Relaxed structures: Sn3PtS8

Biaxial strain was applied to Sn3PtS8 in the (0001) plane. Positive strain is tensile. Indices refer to the conventional cell of the ordered crystal (R-3m). On the cubic axes of the simpler crystal in which Sn and Pt aren't told apart, (0001) is of the type {111}. The atoms and the rest of the lattice relaxed, so that the only stress is the imposed one.

Sn3PtS8 (R-3m), -0.8% biaxial strain in the (0001) plane, relaxed in PBEsol (VASP):
{"group": "R-3m", "cell": {"a": 7.248, "c": 17.596}, "sites": [["Pt", "3b", 0, 0, 0.5], ["S", "6c", 0, 0, 0.2485], ["S", "18h", 0.0222, 0.5111, 0.2443], ["Sn", "9e", 0, 0.5, 0]]}

Sn3PtS8 (R-3m), +0.8% biaxial strain in the (0001) plane, relaxed in PBEsol (VASP):
{"group": "R-3m", "cell": {"a": 7.365, "c": 17.485}, "sites": [["Pt", "3b", 0, 0, 0.5], ["S", "6c", 0, 0, 0.2489], ["S", "18h", 0.0265, 0.5133, 0.2444], ["Sn", "9e", 0, 0.5, 0]]}

Sn3PtS8 (R-3m), +1.6% biaxial strain in the (0001) plane, relaxed in PBEsol (VASP):
{"group": "R-3m", "cell": {"a": 7.424, "c": 17.428}, "sites": [["Pt", "3b", 0, 0, 0.5], ["S", "6c", 0, 0, 0.249], ["S", "18h", 0.0286, 0.5143, 0.2445], ["Sn", "9e", 0, 0.5, 0]]}

Sn3PtS8 (R-3m), +1.6% biaxial strain in the (0001) plane, other dimensions held, relaxed in PBEsol (VASP):
{"group": "R-3m", "cell": {"a": 7.424, "c": 17.541}, "sites": [["Pt", "3b", 0, 0, 0.5], ["S", "6c", 0, 0, 0.2496], ["S", "18h", 0.0293, 0.5146, 0.2445], ["Sn", "9e", 0, 0.5, 0]]}
